Relaxed structures from a DFT study of Ag on In's site in InP (F-43m)

They can include metastable forms, forms that only their symmetry keeps from distorting, and reference structures, such as a clean host or a free molecule. Many lattices were held, and may come from another functional.

A supercell with the defect (1 Ag, 31 In and 32 P atoms, charge -2), relaxed in r2SCAN:
64
Lattice="0 11.8937 0 -11.8937 0 0 0 0 11.8937" pbc="T T T"
In -5.946 0.002 0
Ag 0.001 0 0
In -5.947 5.947 0
In 0.001 5.949 0
In -8.957 2.937 0.051
In -2.937 8.958 0.051
P -10.457 1.437 1.436
P -1.436 10.458 1.436
P -4.444 1.486 1.485
P -1.484 4.446 1.484
P -7.431 4.463 1.485
P -4.463 7.432 1.485
P -10.409 7.45 1.485
P -7.448 10.41 1.484
In -8.956 0.052 2.937
In -11.842 2.938 2.936
In -0.051 8.958 2.937
In -2.937 11.844 2.937
In -5.943 2.966 2.964
In -2.964 5.944 2.964
In -8.929 5.951 2.964
In -5.95 8.93 2.964
P -1.484 1.486 4.445
P -10.409 10.41 4.445
P -7.43 1.486 4.463
P -10.408 4.463 4.463
P -4.458 4.459 4.458
P -7.435 7.437 4.458
P -1.485 7.432 4.463
P -4.462 10.41 4.463
In -5.946 0.001 5.947
In 0.001 0.002 5.947
In -2.964 2.966 5.943
In -5.946 5.948 5.947
In 0 5.948 5.947
In -8.929 8.93 5.943
In -8.929 2.966 5.95
In -2.964 8.93 5.95
P -10.408 1.486 7.449
P -4.463 1.486 7.431
P -7.435 4.459 7.436
P -1.485 4.464 7.431
P -10.409 7.432 7.431
P -4.458 7.437 7.436
P -7.431 10.409 7.431
P -1.484 10.41 7.449
In -5.95 2.966 8.929
In -8.929 5.945 8.929
In -2.964 5.952 8.929
In -5.943 8.93 8.93
In -2.937 0.052 8.957
In -0.051 2.938 8.957
In -11.842 8.958 8.957
In -8.956 11.843 8.957
P -7.448 1.486 10.409
P -10.409 4.446 10.409
P -4.462 4.464 10.409
P -7.43 7.432 10.409
P -1.484 7.45 10.409
P -4.444 10.41 10.409
P -1.436 1.437 10.457
P -10.457 10.458 10.457
In -2.936 2.938 11.842
In -8.956 8.958 11.842

A supercell with the defect (1 Ag, 107 In and 108 P atoms, charge -2), relaxed in r2SCAN:
216
Lattice="0 17.8406 0 -17.8406 0 0 0 0 17.8406" pbc="T T T"
In -11.922 -0.001 0.001
In -5.919 0.001 -0.001
Ag 0 0 0
In -8.921 2.967 0
In -11.896 5.944 0.006
In -0.001 5.919 0.001
In -14.873 8.92 0
In -8.92 8.92 0.002
In -2.967 8.921 0
In -5.944 11.896 0.004
In 0.001 11.922 -0.001
In -8.92 14.873 0
In -14.91 2.931 0.057
In -2.932 14.909 0.053
P -16.408 1.433 1.438
P -1.432 16.409 1.432
P -10.413 1.485 1.485
P -4.437 1.486 1.484
P -1.486 4.437 1.485
P -13.378 4.463 1.484
P -7.431 4.457 1.487
P -16.356 7.427 1.485
P -10.405 7.436 1.488
P -4.457 7.432 1.487
P -13.383 10.41 1.487
P -7.435 10.406 1.488
P -1.484 10.414 1.484
P -16.355 13.403 1.484
P -10.409 13.384 1.487
P -4.462 13.378 1.481
P -13.404 16.355 1.485
P -7.427 16.357 1.484
In -14.906 0.055 2.934
In -17.786 2.935 2.935
In -0.053 14.909 2.932
In -2.932 17.788 2.932
In -8.92 0 2.967
In -11.903 2.975 2.975
In -5.929 2.959 2.959
In -14.866 5.938 2.975
In -8.918 5.943 2.971
In -2.959 5.929 2.959
In -11.898 8.923 2.971
In -5.942 8.919 2.971
In 0 8.921 2.967
In -14.882 11.912 2.959
In -8.921 11.899 2.971
In -2.973 11.904 2.973
In -11.912 14.882 2.959
In -5.936 14.868 2.972
P -1.484 1.486 4.437
P -16.355 16.356 4.437
P -13.375 1.483 4.466
P -7.431 1.487 4.457
P -16.357 4.465 4.466
P -10.405 4.461 4.461
P -4.457 4.458 4.457
P -13.38 7.436 4.461
P -7.432 7.433 4.459
P -1.487 7.432 4.457
P -16.353 10.41 4.457
P -10.407 10.409 4.459
P -4.459 10.407 4.459
P -13.383 13.383 4.457
P -7.433 13.382 4.459
P -1.481 13.378 4.462
P -10.409 16.354 4.457
P -4.462 16.359 4.462
In -11.894 0.004 5.946
In 0.001 0.001 5.918
In -14.866 2.974 5.939
In -8.918 2.97 5.943
In -2.959 2.959 5.928
In -17.837 5.946 5.946
In -11.895 5.945 5.946
In -5.942 5.942 5.942
In -14.87 8.923 5.943
In -8.92 8.921 5.944
In -2.971 8.919 5.942
In -11.899 11.899 5.942
In -5.944 11.897 5.944
In -0.004 11.896 5.944
In -14.882 14.882 5.928
In -8.921 14.87 5.942
In -2.973 14.868 5.936
In -5.944 17.837 5.945
P -16.356 1.485 7.428
P -10.404 1.488 7.437
P -4.457 1.487 7.431
P -13.38 4.461 7.436
P -7.432 4.46 7.432
P -1.487 4.457 7.431
P -16.353 7.437 7.437
P -10.406 7.434 7.434
P -4.459 7.433 7.432
P -13.381 10.408 7.432
P -7.433 10.408 7.433
P -1.488 10.406 7.435
P -16.353 13.384 7.431
P -10.407 13.381 7.432
P -4.459 13.382 7.433
P -13.383 16.353 7.431
P -7.435 16.353 7.435
P -1.484 16.357 7.427
In -14.873 0 8.921
In -2.967 0 8.92
In -11.898 2.97 8.923
In -5.943 2.97 8.918
In 0 2.967 8.921
In -14.87 5.942 8.923
In -8.921 5.944 8.921
In -2.971 5.943 8.918
In -11.897 8.92 8.921
In -5.944 8.921 8.92
In -0.002 8.92 8.92
In -14.87 11.898 8.918
In -8.92 11.896 8.92
In -2.971 11.899 8.921
In -11.898 14.869 8.918
In -5.942 14.87 8.921
In 0 14.874 8.92
In -8.92 17.839 8.92
P -13.384 1.487 10.411
P -7.437 1.488 10.404
P -1.485 1.485 10.413
P -16.354 4.457 10.411
P -10.409 4.459 10.409
P -4.461 4.461 10.405
P -13.381 7.432 10.409
P -7.434 7.434 10.406
P -1.488 7.436 10.405
P -16.353 10.404 10.404
P -10.406 10.407 10.406
P -4.459 10.409 10.407
P -13.38 13.38 10.405
P -7.432 13.381 10.407
P -1.487 13.384 10.409
P -16.356 16.356 10.413
P -10.405 16.352 10.405
P -4.457 16.354 10.409
In -5.946 0.004 11.894
In -0.001 -0.001 11.922
In -14.884 2.957 11.914
In -8.923 2.97 11.898
In -2.975 2.974 11.903
In -11.901 5.94 11.901
In -5.946 5.945 11.895
In -0.005 5.945 11.896
In -14.87 8.917 11.898
In -8.921 8.92 11.897
In -2.971 8.923 11.898
In -17.837 11.895 11.895
In -11.895 11.895 11.895
In -5.941 11.899 11.899
In -14.866 14.866 11.903
In -8.918 14.869 11.898
In -2.959 14.882 11.912
In -11.896 17.835 11.896
P -16.357 1.483 13.406
P -10.411 1.487 13.384
P -4.466 1.483 13.375
P -13.385 4.456 13.385
P -7.436 4.461 13.38
P -1.484 4.463 13.377
P -16.354 7.43 13.384
P -10.409 7.432 13.381
P -4.461 7.436 13.38
P -13.38 10.404 13.38
P -7.432 10.408 13.381
P -1.487 10.41 13.384
P -16.357 13.375 13.376
P -10.405 13.38 13.38
P -4.457 13.383 13.383
P -13.377 16.357 13.377
P -7.431 16.353 13.383
P -1.485 16.355 13.404
In -8.921 0 14.873
In -2.934 0.055 14.906
In -0.057 2.932 14.909
In -11.914 2.957 14.884
In -5.939 2.974 14.866
In -14.883 5.927 14.884
In -8.923 5.942 14.871
In -2.975 5.938 14.866
In -11.898 8.917 14.87
In -5.943 8.923 14.87
In 0 8.92 14.873
In -14.866 11.902 14.866
In -8.918 11.898 14.87
In -2.959 11.912 14.882
In -17.786 14.906 14.906
In -11.903 14.866 14.866
In -5.928 14.882 14.882
In -14.909 17.784 14.909
P -1.438 1.433 16.408
P -13.406 1.483 16.357
P -7.428 1.485 16.356
P -16.357 4.435 16.357
P -10.411 4.457 16.354
P -4.466 4.465 16.357
P -13.384 7.43 16.354
P -7.436 7.436 16.353
P -1.485 7.427 16.356
P -16.356 10.413 16.356
P -10.404 10.404 16.353
P -4.457 10.41 16.353
P -13.375 13.375 16.357
P -7.43 13.384 16.353
P -1.484 13.404 16.355
P -16.408 16.403 16.408
P -10.413 16.356 16.356
P -4.437 16.356 16.355
In -2.935 2.935 17.786
In -5.946 5.946 17.837
In -11.894 11.895 17.837
In -14.906 14.906 17.785

A supercell with the defect (1 Ag, 31 In and 32 P atoms, charge -2), relaxed in HSE06 with r2SCAN's correction to the forces for the k-mesh:
64
Lattice="0 11.8446 0 -11.8446 0 0 0 0 11.8446" pbc="T T T"
In -5.923 0 0.001
In -8.918 2.927 0.049
In -5.923 5.921 0
In 0 5.922 0.001
Ag -0.001 11.842 0.002
In -2.93 8.915 0.052
P -10.401 1.443 1.441
P -1.445 10.4 1.445
P -4.427 1.48 1.479
P -7.398 4.446 1.478
P -1.478 4.429 1.478
P -10.365 7.418 1.479
P -4.446 7.398 1.479
P -7.416 10.367 1.478
In -8.918 0.049 2.929
In -11.796 2.926 2.928
In -0.051 8.915 2.931
In -2.931 11.793 2.931
In -5.92 2.953 2.954
In -8.892 5.924 2.954
In -2.954 5.918 2.954
In -5.927 8.891 2.954
P -7.398 1.48 4.444
P -1.479 1.48 4.427
P -10.365 4.446 4.444
P -4.439 4.441 4.439
P -7.404 7.405 4.439
P -1.479 7.398 4.446
P -10.365 10.366 4.427
P -4.446 10.365 4.446
In -5.923 0 5.923
In 0 0 5.923
In -8.891 2.953 5.925
In -2.954 2.953 5.92
In -5.923 5.923 5.923
In 0 5.921 5.923
In -8.893 8.891 5.92
In -2.954 8.891 5.927
P -10.364 1.481 7.415
P -4.444 1.48 7.398
P -7.403 4.442 7.403
P -1.478 4.447 7.398
P -10.365 7.4 7.398
P -4.439 7.406 7.404
P -7.398 10.366 7.398
P -1.478 10.367 7.416
In -2.929 0.049 8.918
In -0.05 2.928 8.917
In -5.925 2.954 8.892
In -8.892 5.92 8.892
In -2.954 5.925 8.893
In -11.796 8.917 8.918
In -5.92 8.891 8.893
In -8.917 11.795 8.917
P -1.44 1.443 10.401
P -7.415 1.481 10.364
P -10.364 4.43 10.364
P -4.443 4.446 10.365
P -7.398 7.4 10.365
P -1.479 7.418 10.365
P -10.401 10.403 10.401
P -4.427 10.367 10.365
In -2.927 2.926 11.796
In -8.917 8.916 11.796

A supercell with the defect (1 Ag, 31 In and 32 P atoms, charge -2), relaxed in PBEsol with r2SCAN's correction to the forces for the k-mesh:
64
Lattice="0 11.8636 0 -11.8636 0 0 0 0 11.8636" pbc="T T T"
In -5.932 0 0
In -5.932 5.931 0.001
In 0 5.932 0
In -8.94 2.924 0.057
In -2.927 8.937 0.055
P -10.447 1.416 1.42
P -1.413 10.452 1.412
P -4.431 1.482 1.48
P -1.479 4.433 1.479
P -7.414 4.45 1.479
P -10.382 7.433 1.48
P -4.448 7.416 1.479
P -7.431 10.385 1.479
In -8.936 0.052 2.93
In -11.812 2.927 2.929
In -0.055 8.937 2.927
In -2.927 11.809 2.927
In -5.929 2.957 2.958
In -8.907 5.935 2.958
In -2.957 5.928 2.957
In -5.936 8.907 2.957
P -7.412 1.483 4.45
P -1.48 1.482 4.431
P -4.445 4.449 4.445
P -10.382 4.45 4.449
P -7.416 7.419 4.445
P -1.479 7.416 4.448
P -10.382 10.384 4.431
P -4.448 10.385 4.448
In -5.932 -0.001 5.932
In 0 0 5.932
In -8.908 2.956 5.939
In -2.958 2.957 5.929
In -5.932 5.932 5.932
In 0 5.931 5.932
In -8.907 8.906 5.929
In -2.957 8.907 5.936
P -10.383 1.481 7.434
P -4.45 1.483 7.412
P -7.415 4.449 7.416
P -1.479 4.451 7.413
P -10.381 7.414 7.413
P -4.445 7.419 7.415
P -7.413 10.384 7.413
P -1.479 10.385 7.431
In -2.93 0.052 8.936
In -0.057 2.924 8.939
In -5.938 2.956 8.909
In -8.908 5.926 8.908
In -2.958 5.935 8.908
In -11.812 8.935 8.937
In -5.929 8.906 8.907
In -8.939 11.806 8.939
P -1.419 1.415 10.447
P -7.433 1.481 10.383
P -10.383 4.43 10.383
P -4.449 4.45 10.382
P -7.412 7.414 10.381
P -1.48 7.433 10.382
P -10.447 10.444 10.448
P -4.431 10.384 10.382
In -2.928 2.926 11.812
In -8.936 8.934 11.812
Ag -11.86 0.002 11.861
